SrLaN (P4/nmm)

SrLaN was built from BaLaO (P4/nmm) by replacing O by N, then replacing Ba by Sr.

How was it computed?
Structure relaxed by r2SCAN in the program VASP. Relaxed separately: PBEsol (VASP), the machine-learned potential SevenNet-0 and SG4 (VASP).

Computing times, on virtual CPUs of a shared Intel Xeon server
Method | k-points | One run
r2SCAN (VASP) | 9×9×5 | 4.1 min on 2 CPUs
PBEsol (VASP) | 9×9×5 | 3.2 min on 1 CPU
SG4 (VASP) | 9×9×5 | 3.5 min on 1 CPU
SCAN (VASP) | 9×9×5 | 11 min on 1 CPU
HSE06 (VASP) | 5×5×3 | 5 min on 16 CPUs
r2SCANh (VASP) | 4×4×2 | 3 min on 16 CPUs
SevenNet-0 | n/a | under 1 s on 1 CPU
One run is the wall time to compute the 6-atom cell from scratch, at fixed geometry with those k-points, plus any analysis of its bands, orbitals and charges, which differs between methods. Semilocal runs correct the energies, forces and stresses of r2SCANh (VASP) for a coarse k-mesh, and a single run's time leaves them out.

A machine-learned potential finds that this structure, once disturbed, distorts and gains at least 41 meV per atom. SG4 is a GGA for solids, built on the semiclassical atom's expansion to fourth order.

What does the calculation predict?
Property | Method and value
Formation energy (eV/atom) | r2SCAN gives −0.878, PBEsol gives −0.796, SevenNet-0 gives −0.798, SG4 gives −0.729
Volume per atom (Å³) | r2SCAN gives 30.66, PBEsol gives 29.03, SevenNet-0 gives 33.33, SG4 gives 29.38
Highest TO phonon at Γ (cm⁻¹) | SevenNet-0 gives 336, SG4 gives 386

It has no band gap in r2SCAN.

What is known of its stability?
At 0 K, SG4 finds it unstable against strain, though local-orbital optB88-vdW in the program SIESTA finds no imaginary vibration at the zone centre.

Where are the atoms?
The crystal is tetragonal (P4/nmm). Its primitive cell in JSON:
{"lattice_angstrom": [[4.5895, 0.0, 0.0], [0.0, 4.5895, 0.0], [0.0, 0.0, 8.734]], "species": ["N", "N", "Sr", "Sr", "La", "La"], "fractional": [[0.0, 0.0, 0.0], [0.5, 0.5, 0.0], [0.5, 0.0, 0.348], [0.0, 0.5, 0.652], [0.5, 0.0, 0.9031], [0.0, 0.5, 0.0969]]}